Relaxed structures: CdHg2SeTe2

One point defect at a time was put into CdHg2SeTe2: Te vacancy; Hg-on-Te antisite. The perfect cell has 30 atoms. Its lattice was held, and the atoms relaxed.

A neutral Te vacancy in CdHg2SeTe2 (I-4m2), 30-atom cell, relaxed in r2SCAN:
29
Lattice="9.1429 -4.5715 0 4.5715 9.1429 0 2.2857 -6.8572 9.5834" pbc="T T T"
Cd 5.111 -0.027 0.337
Cd 13.175 4.598 0.337
Te 9.143 2.286 1.587
Te 4.516 2.368 1.594
Te 4.627 6.775 1.594
Te 4.579 -2.366 1.697
Te 9.136 -2.205 1.697
Hg 6.803 2.293 3.276
Hg 11.483 2.278 3.276
Hg 2.281 -2.296 3.431
Hg 11.434 -2.275 3.431
Hg 6.857 -2.286 3.472
Se 6.829 -4.618 4.808
Se 11.429 -4.571 4.838
Se 6.885 0.046 4.808
Se 11.377 0.05 4.805
Se 6.908 4.522 4.805
Hg 13.714 0 6.072
Hg 9.07 -4.31 6.239
Hg 4.644 -0.262 6.239
Hg 4.59 -5.479 6.479
Hg 9.124 0.907 6.479
Te 4.563 -2.692 7.735
Te 9.152 -1.879 7.735
Te 9.168 -6.786 7.799
Te 13.69 -2.357 7.799
Cd 6.857 -2.286 9.339
Cd 11.493 -6.841 9.455
Cd 11.365 -2.302 9.455

A neutral Te vacancy in CdHg2SeTe2 (I-4m2), 30-atom cell, relaxed in PBEsol:
29
Lattice="9.0515 -4.5257 0 4.5257 9.0515 0 2.2629 -6.7886 9.5022" pbc="T T T"
Cd 5.055 -0.023 0.338
Cd 13.048 4.549 0.338
Te 9.051 2.263 1.579
Te 4.475 2.357 1.582
Te 4.576 6.695 1.582
Te 4.535 -2.348 1.689
Te 9.043 -2.178 1.689
Hg 6.738 2.26 3.251
Hg 11.365 2.265 3.251
Hg 2.254 -2.274 3.39
Hg 6.789 -2.263 3.438
Hg 11.324 -2.252 3.39
Se 6.764 -4.569 4.778
Se 11.314 -4.526 4.796
Se 6.813 0.043 4.778
Se 11.27 0.051 4.767
Se 6.833 4.474 4.767
Hg 13.577 0 6.07
Hg 8.996 -4.275 6.203
Hg 4.582 -0.251 6.203
Hg 4.534 -5.41 6.366
Hg 9.043 0.884 6.366
Te 9.089 -6.715 7.743
Te 4.516 -2.677 7.66
Te 13.54 -2.336 7.743
Te 9.061 -1.849 7.66
Cd 6.789 -2.263 9.247
Cd 11.393 -6.772 9.382
Cd 11.236 -2.279 9.382

A neutral Hg-on-Te antisite in CdHg2SeTe2 (I-4m2), 30-atom cell, relaxed in r2SCAN:
30
Lattice="9.1429 -4.5715 0 4.5715 9.1429 0 2.2857 -6.8572 9.5834" pbc="T T T"
Cd 8.681 -4.525 0.342
Cd 5.033 -0.046 0.342
Te 9.143 2.286 1.577
Te 4.548 2.396 1.572
Te 4.595 6.747 1.572
Te 4.619 -2.4 1.728
Te 9.096 -2.171 1.728
Hg 11.476 2.238 3.25
Hg 6.81 2.334 3.25
Hg 11.448 -2.334 3.339
Hg 2.266 -2.238 3.339
Hg 6.857 -2.286 3.55
Se 11.437 -0.005 4.746
Se 6.849 4.576 4.746
Se 6.936 -4.639 4.779
Se 11.429 -4.571 4.819
Se 6.779 0.067 4.779
Hg 4.589 -5.473 6.041
Hg 9.125 0.902 6.041
Hg 13.714 0 6.156
Hg 9.143 -4.322 6.327
Hg 4.572 -0.25 6.327
Te 4.551 -2.702 7.709
Te 9.163 -1.87 7.709
Te 9.151 -6.798 7.838
Te 13.706 -2.344 7.838
Hg 4.571 -6.857 8.921
Cd 6.857 -2.286 9.273
Cd 11.517 -6.847 9.453
Cd 11.341 -2.295 9.453

A neutral Hg-on-Te antisite in CdHg2SeTe2 (I-4m2), 30-atom cell, relaxed in PBEsol:
30
Lattice="9.0515 -4.5257 0 4.5257 9.0515 0 2.2629 -6.7886 9.5022" pbc="T T T"
Cd 8.646 -4.491 0.323
Cd 4.931 -0.034 0.323
Te 9.051 2.263 1.559
Te 4.502 2.387 1.563
Te 4.55 6.665 1.563
Te 4.568 -2.373 1.713
Te 9.009 -2.153 1.713
Hg 11.354 2.248 3.223
Hg 6.749 2.278 3.223
Hg 11.334 -2.283 3.315
Hg 2.243 -2.243 3.315
Hg 6.789 -2.263 3.497
Se 11.323 0.019 4.715
Se 6.78 4.506 4.715
Se 6.847 -4.587 4.758
Se 11.314 -4.526 4.765
Se 6.73 0.061 4.758
Hg 4.53 -5.388 6.027
Hg 9.047 0.863 6.027
Hg 13.577 0 6.133
Hg 9.064 -4.306 6.264
Hg 4.513 -0.219 6.264
Te 4.503 -2.68 7.627
Te 9.075 -1.846 7.627
Te 9.06 -6.729 7.788
Te 13.569 -2.322 7.788
Hg 4.526 -6.789 8.761
Cd 6.789 -2.263 9.185
Cd 11.409 -6.784 9.377
Cd 11.22 -2.267 9.377
